Relaxed structures: K4H2ClBr

One point defect at a time was put into K4H2ClBr: H vacancy (site 2 of 2); Br vacancy; F interstitial. The perfect cell has 32 atoms. Its lattice was held, and the atoms relaxed.

K4H2ClBr (P2/m), relaxed in r2SCAN:
{"group": "P2/m", "cell": {"a": 7.46, "b": 4.306, "c": 7.513, "beta": 109.33}, "sites": [["Br", "1f", 0, 0.5, 0.5], ["Cl", "1g", 0.5, 0, 0.5], ["H", "1a", 0, 0, 0], ["H", "1e", 0.5, 0.5, 0], ["K", "2m", 0.2666, 0, 0.78], ["K", "2n", 0.2481, 0.5, 0.2252]]}

K4H2ClBr (P2/m), relaxed in PBEsol:
{"group": "P2/m", "cell": {"a": 7.39, "b": 4.263, "c": 7.452, "beta": 109.29}, "sites": [["Br", "1f", 0, 0.5, 0.5], ["Cl", "1g", 0.5, 0, 0.5], ["H", "1a", 0, 0, 0], ["H", "1e", 0.5, 0.5, 0], ["K", "2m", 0.2665, 0, 0.7798], ["K", "2n", 0.2481, 0.5, 0.2252]]}

A neutral H vacancy (site 2 of 2) in K4H2ClBr (P2/m), 32-atom cell, spin-polarized, relaxed in r2SCAN:
{"group": "C2/m", "cell": {"a": 14.92, "b": 17.223, "c": 8.66, "beta": 125.05}, "sites": [["Br", "2c", 0, 0, 0.5], ["Br", "2d", 0, 0.5, 0.5], ["Br", "4h", 0, 0.2552, 0.5], ["Cl", "8j", 0.2495, 0.3746, 0.4962], ["H", "2b", 0, 0.5, 0], ["H", "4g", 0, 0.2517, 0], ["H", "8j", 0.2484, 0.3739, 0.001], ["K", "4i", 0.2394, 0.5, 0.224], ["K", "4i", 0.2438, 0, 0.2322], ["K", "8j", 0.0068, 0.13, 0.7716], ["K", "8j", 0.0068, 0.3764, 0.7838], ["K", "8j", 0.2374, 0.2484, 0.2239]]}

A neutral H vacancy (site 2 of 2) in K4H2ClBr (P2/m), 32-atom cell, spin-polarized, relaxed in PBEsol:
{"group": "C2/m", "cell": {"a": 14.78, "b": 17.052, "c": 8.589, "beta": 125.02}, "sites": [["Br", "2c", 0, 0, 0.5], ["Br", "2d", 0, 0.5, 0.5], ["Br", "4h", 0, 0.2559, 0.5], ["Cl", "8j", 0.2497, 0.3747, 0.4964], ["H", "2b", 0, 0.5, 0], ["H", "4g", 0, 0.2518, 0], ["H", "8j", 0.2484, 0.3739, 0.0011], ["K", "4i", 0.2397, 0.5, 0.224], ["K", "4i", 0.2442, 0, 0.2326], ["K", "8j", 0.0066, 0.3766, 0.7838], ["K", "8j", 0.0068, 0.1305, 0.7708], ["K", "8j", 0.2373, 0.2483, 0.2238]]}

A neutral H vacancy (site 2 of 2) in K4H2ClBr (P2/m), 32-atom cell, spin-polarized, relaxed in HSE06:
{"group": "C2/m", "cell": {"a": 15.018, "b": 17.329, "c": 8.714, "beta": 125.07}, "sites": [["Br", "2c", 0, 0, 0.5], ["Br", "2d", 0, 0.5, 0.5], ["Br", "4h", 0, 0.2554, 0.5], ["Cl", "8j", 0.2496, 0.3746, 0.4964], ["H", "2b", 0, 0.5, 0], ["H", "4g", 0, 0.2519, 0], ["H", "8j", 0.2483, 0.3738, 0.0011], ["K", "4i", 0.24, 0.5, 0.2247], ["K", "4i", 0.2446, 0, 0.2331], ["K", "8j", 0.0067, 0.3765, 0.7833], ["K", "8j", 0.0068, 0.1304, 0.7706], ["K", "8j", 0.2375, 0.2484, 0.2241]]}

A neutral Br vacancy in K4H2ClBr (P2/m), 32-atom cell, spin-polarized, relaxed in r2SCAN:
{"group": "C2/m", "cell": {"a": 14.92, "b": 17.223, "c": 8.66, "beta": 125.05}, "sites": [["Br", "2c", 0, 0, 0.5], ["Br", "4h", 0, 0.25, 0.5], ["Cl", "8j", 0.2499, 0.3752, 0.5007], ["H", "2a", 0, 0, 0], ["H", "2b", 0, 0.5, 0], ["H", "4g", 0, 0.2516, 0], ["H", "8j", 0.2496, 0.3752, 0.999], ["K", "4i", 0.2386, 0.5, 0.2246], ["K", "4i", 0.2451, 0, 0.232], ["K", "8j", 0.0063, 0.3774, 0.7747], ["K", "8j", 0.007, 0.1247, 0.7813], ["K", "8j", 0.2376, 0.2508, 0.224]]}

A neutral Br vacancy in K4H2ClBr (P2/m), 32-atom cell, spin-polarized, relaxed in PBEsol:
{"group": "C2/m", "cell": {"a": 14.78, "b": 17.052, "c": 8.589, "beta": 125.02}, "sites": [["Br", "2c", 0, 0, 0.5], ["Br", "4h", 0, 0.2502, 0.5], ["Cl", "8j", 0.2496, 0.3753, 0.5005], ["H", "2a", 0, 0, 0], ["H", "2b", 0, 0.5, 0], ["H", "4g", 0, 0.2514, 0], ["H", "8j", 0.2497, 0.3751, 0.9991], ["K", "4i", 0.2385, 0.5, 0.2241], ["K", "4i", 0.2443, 0, 0.2314], ["K", "8j", 0.0062, 0.377, 0.7754], ["K", "8j", 0.0069, 0.1247, 0.7808], ["K", "8j", 0.2378, 0.2507, 0.2241]]}

A neutral F interstitial in K4H2ClBr (P2/m), 32-atom cell, spin-polarized, relaxed in r2SCAN:
33
Lattice="4.9755 0 7.0875 -7.4602 8.6113 0.0025 -7.4602 -8.6113 0.0025" pbc="T T T"
F -11.278 -2.308 0.03
H -3.726 -2.283 0.01
H -11.264 2.089 0.032
H -3.728 2.121 0.012
H -7.475 8.508 0.011
K -10.063 -4.286 1.511
K -6.195 6.391 1.52
K -6.258 -6.559 1.571
K -2.584 -0.071 1.566
K -10.007 4.16 1.587
K -6.136 -2.337 1.659
K -10.196 -0.172 1.692
K -6.155 2.135 1.669
Br -1.31 -2.242 3.532
Cl -4.991 -0.099 3.514
Br -1.31 2.133 3.53
Cl -5.037 4.339 3.517
Cl -5.026 -4.504 3.553
Br -8.715 -2.252 3.59
Cl 2.393 -0.096 3.564
Br -8.714 1.993 3.59
K -3.878 2.255 5.401
K -3.793 -6.591 5.525
K -0.027 -4.369 5.535
K -3.938 -2.403 5.452
K 0.038 -0.068 5.48
K -3.811 6.398 5.534
K -7.336 -0.171 5.596
K 0.025 4.244 5.609
H -4.49 -0.043 6.363
H -3.75 -0.071 6.648
H -2.569 -4.405 7.071
H -2.517 4.256 7.088

A neutral F interstitial in K4H2ClBr (P2/m), 32-atom cell, spin-polarized, relaxed in PBEsol:
33
Lattice="4.9296 0 7.0329 -7.3902 8.526 0.0016 -7.3902 -8.526 0.0016" pbc="T T T"
F -11.175 -2.289 0.025
H -3.69 -2.262 0.013
H -11.149 2.058 0.026
H -3.694 2.097 0.013
H -7.409 8.425 0.012
K -9.968 -4.249 1.502
K -6.147 6.328 1.514
K -6.201 -6.496 1.557
K -2.565 -0.073 1.557
K -9.911 4.119 1.574
K -6.075 -2.315 1.653
K -10.098 -0.161 1.671
K -6.092 2.118 1.665
Cl -4.98 -4.464 3.523
Br -1.302 -2.219 3.51
Cl -4.944 -0.097 3.498
Cl 2.373 -0.094 3.534
Br -1.3 2.106 3.503
Cl -4.991 4.3 3.495
Br -8.636 -2.228 3.553
Br -8.633 1.975 3.559
K -3.9 -2.383 5.408
K 0.046 -0.068 5.434
K -3.84 2.241 5.362
K -3.756 -6.525 5.481
K -0.029 -4.325 5.496
K -7.279 -0.167 5.545
K -3.772 6.338 5.489
K 0.016 4.195 5.558
H -4.445 -0.035 6.295
H -3.69 -0.07 6.596
H -2.543 -4.361 7.016
H -2.493 4.216 7.031

A neutral F interstitial in K4H2ClBr (P2/m), 32-atom cell, spin-polarized, relaxed in HSE06:
33
Lattice="5.0089 0 7.1309 -7.5091 8.6645 0.0017 -7.5091 -8.6645 0.0017" pbc="T T T"
F -11.369 -2.334 0.022
H -3.734 -2.303 0.011
H -11.346 2.116 0.036
H -3.738 2.141 0.011
H -7.524 8.561 0.01
K -10.126 -4.319 1.521
K -6.242 6.422 1.537
K -6.301 -6.597 1.58
K -2.608 -0.075 1.582
K -10.069 4.191 1.591
K -6.168 -2.348 1.678
K -10.258 -0.148 1.715
K -6.182 2.147 1.692
Br -1.321 2.137 3.548
Cl -5.066 4.359 3.547
Cl -5.059 -4.529 3.573
Br -8.778 -2.263 3.598
Br -1.316 -2.257 3.552
Cl -5.021 -0.102 3.553
Cl 2.419 -0.096 3.583
Br -8.771 2.022 3.61
K -3.891 2.277 5.439
K -3.943 -2.437 5.476
K 0.055 -0.069 5.501
K -3.815 -6.626 5.559
K -0.028 -4.387 5.574
K -7.411 -0.168 5.615
K 0.011 4.262 5.632
K -3.83 6.436 5.568
H -4.528 -0.06 6.395
H -3.8 -0.08 6.679
H -2.588 -4.433 7.109
H -2.534 4.287 7.126
